Relaxed structures: Sc3InN4

One point defect at a time was put into Sc3InN4: N vacancy (site 1 of 3); In vacancy. The perfect cell has 32 atoms. Its lattice was held, and the atoms relaxed.

A neutral N vacancy (site 1 of 3) in Sc3InN4 (Fmmm), 32-atom cell, relaxed in PBE (VASP):
{"group": "Cmm2", "cell": {"a": 9.176, "b": 12.922, "c": 6.438}, "sites": [["In", "4e", 0, 0.1174, 0.9863], ["In", "4e", 0, 0.375, 0.4985], ["N", "2a", 0, 0, 0.2753], ["N", "2b", 0, 0.5, 0.2477], ["N", "2b", 0, 0.5, 0.7614], ["N", "4e", 0, 0.2481, 0.2454], ["N", "4e", 0, 0.2499, 0.7483], ["N", "8f", 0.2399, 0.1244, 0.5043], ["N", "8f", 0.2407, 0.3755, 0.0012], ["Sc", "4c", 0.25, 0.25, 0.2447], ["Sc", "4c", 0.25, 0.25, 0.7485], ["Sc", "4d", 0.2357, 0.5, 0.7564], ["Sc", "4d", 0.2481, 0, 0.2575], ["Sc", "4e", 0, 0.1336, 0.4854], ["Sc", "4e", 0, 0.3726, 0.0048]]}

A neutral In vacancy in Sc3InN4 (Fmmm), 32-atom cell, relaxed in PBE (VASP):
{"group": "Amm2", "cell": {"a": 6.438, "b": 9.176, "c": 12.922}, "sites": [["In", "2a", 0, 0, 0.125], ["In", "2a", 0, 0, 0.8782], ["In", "2b", 0.5, 0, 0.382], ["N", "4c", 0.2305, 0, 0.4955], ["N", "4c", 0.2441, 0, 0.7546], ["N", "4c", 0.2525, 0, 0.2487], ["N", "4c", 0.2556, 0, 0.0007], ["N", "4d", 0, 0.2394, 0.625], ["N", "4d", 0, 0.2403, 0.3747], ["N", "4e", 0.5, 0.2354, 0.1253], ["N", "4e", 0.5, 0.2418, 0.8748], ["Sc", "2a", 0, 0, 0.3706], ["Sc", "2a", 0, 0, 0.6242], ["Sc", "2b", 0.5, 0, 0.1256], ["Sc", "2b", 0.5, 0, 0.8728], ["Sc", "8f", 0.253, 0.2411, 0.5017], ["Sc", "8f", 0.2539, 0.2436, 0.7479]]}
